Relaxed structures: Na3WO4Cl

In Na3WO4Cl, one O atom in 16 was replaced by P or S. All runs used one cell of 36 atoms, in which the atoms and the lattice relaxed.

Na3WO4Cl (P4/nmm), relaxed in HSE06:
{"group": "P4/nmm", "origin": 2, "cell": {"a": 7.523, "c": 5.358}, "sites": [["Cl", "2c", 0.25, 0.25, 0.1564], ["Na", "2c", 0.25, 0.25, 0.6419], ["Na", "4d", 0, 0, 0], ["O", "8i", 0.0611, 0.75, 0.3015], ["W", "2b", 0.25, 0.75, 0.5]]}

Na3WO4Cl (P4/nmm), relaxed in PBEsol:
{"group": "P4/nmm", "origin": 2, "cell": {"a": 7.493, "c": 5.322}, "sites": [["Cl", "2c", 0.25, 0.25, 0.1564], ["Na", "2c", 0.25, 0.25, 0.6415], ["Na", "4d", 0, 0, 0], ["O", "8i", 0.0593, 0.75, 0.2989], ["W", "2b", 0.25, 0.75, 0.5]]}

Na3WO4Cl (P4/nmm), relaxed in r2SCAN:
{"group": "P4/nmm", "origin": 2, "cell": {"a": 7.466, "c": 5.309}, "sites": [["Cl", "2c", 0.25, 0.25, 0.1614], ["Na", "2c", 0.25, 0.25, 0.6467], ["Na", "4d", 0, 0, 0], ["O", "8i", 0.0592, 0.75, 0.2981], ["W", "2b", 0.25, 0.75, 0.5]]}

P substituting for O in Na3WO4Cl (P4/nmm), 1 in 16, spin-polarized, relaxed in HSE06:
36
Lattice="0 7.8292 5.5509 0 -7.6471 5.2946 7.5624 0.091 5.4228" pbc="T T T"
O 1.437 -0.067 1.592
W 0.061 0.042 2.709
Na 0.035 3.964 3.513
O 0.149 1.489 3.746
O 0.051 -1.371 3.786
Cl 3.781 0.066 4.567
Na 1.925 2.07 5.426
Na 1.872 -1.833 5.454
Na 5.69 -1.833 5.454
Na 1.828 5.901 5.589
Cl 0.016 -3.802 6.175
P 3.781 -5.144 6.903
O 3.781 2.498 7.025
O 3.781 -2.06 7.122
O 1.393 0.164 7.117
O 6.169 0.164 7.117
O 3.781 5.344 7.145
Na 3.781 0.221 7.371
W 3.781 3.881 8.148
W 3.781 -3.36 8.32
Na 7.528 -3.683 8.808
O 2.346 3.858 9.19
O 5.217 3.858 9.19
O 2.345 -3.456 9.356
O 5.218 -3.456 9.356
Cl 3.781 0.08 9.985
Na 5.638 -5.578 10.721
Na 1.681 1.973 10.669
Na 5.882 1.973 10.669
Na 5.734 -1.746 10.884
Cl 7.546 4.027 11.726
O 6.126 0.115 12.437
Na 3.781 -0.092 12.781
W 7.501 0.224 13.555
O 7.511 -1.189 14.632
O 7.414 1.671 14.591

P substituting for O in Na3WO4Cl (P4/nmm), 1 in 16, spin-polarized, relaxed in PBEsol:
36
Lattice="0 7.7965 5.5187 0 -7.5942 5.2342 7.529 0.1012 5.3765" pbc="T T T"
O 1.444 -0.054 1.554
W 0.061 0.054 2.68
Na 0.04 3.95 3.491
O 0.151 1.511 3.72
O 0.053 -1.367 3.763
Cl 3.764 0.097 4.515
Na 1.879 -1.845 5.383
Na 5.65 -1.845 5.383
Na 1.919 2.071 5.381
Na 1.812 5.88 5.557
Cl 0.019 -3.788 6.118
P 3.764 -5.115 6.853
O 3.764 -2.034 7.016
O 1.403 0.184 7.039
O 6.126 0.184 7.039
O 3.764 2.485 6.983
O 3.764 5.34 7.076
Na 3.764 0.226 7.303
W 3.764 3.882 8.101
W 3.764 -3.323 8.247
Na 7.489 -3.644 8.726
O 2.322 3.877 9.153
O 5.207 3.877 9.153
O 2.319 -3.422 9.292
O 5.21 -3.422 9.292
Cl 3.764 0.101 9.898
Na 5.61 -5.523 10.615
Na 1.675 1.972 10.587
Na 5.854 1.972 10.587
Na 5.717 -1.714 10.791
Cl 7.51 4.009 11.637
O 6.085 0.149 12.307
Na 3.764 -0.064 12.668
W 7.468 0.256 13.433
O 7.476 -1.165 14.516
O 7.378 1.713 14.473

P substituting for O in Na3WO4Cl (P4/nmm), 1 in 16, spin-polarized, relaxed in r2SCAN:
36
Lattice="0 7.7779 5.5123 0 -7.5769 5.2294 7.5057 0.1005 5.3708" pbc="T T T"
O 1.436 -0.062 1.55
W 0.058 0.051 2.677
Na 0.039 3.94 3.513
O 0.153 1.504 3.718
O 0.045 -1.366 3.761
Cl 3.753 0.082 4.493
Na 1.874 -1.841 5.378
Na 5.631 -1.841 5.378
Na 1.912 2.063 5.375
Na 1.805 5.866 5.553
Cl 0.014 -3.778 6.136
P 3.753 -5.095 6.837
O 3.753 -2.022 7.021
O 1.401 0.186 7.027
O 6.105 0.186 7.027
O 3.753 2.484 6.969
O 3.753 5.33 7.064
Na 3.753 0.229 7.269
W 3.753 3.875 8.089
W 3.753 -3.312 8.244
Na 7.467 -3.637 8.742
O 2.314 3.869 9.142
O 5.192 3.869 9.142
O 2.313 -3.414 9.289
O 5.193 -3.414 9.289
Cl 3.753 0.096 9.861
Na 5.593 -5.514 10.605
Na 1.665 1.967 10.572
Na 5.841 1.967 10.572
Na 5.701 -1.711 10.783
Cl 7.491 4 11.648
O 6.07 0.139 12.292
Na 3.753 -0.059 12.63
W 7.448 0.252 13.418
O 7.461 -1.165 14.503
O 7.353 1.705 14.459
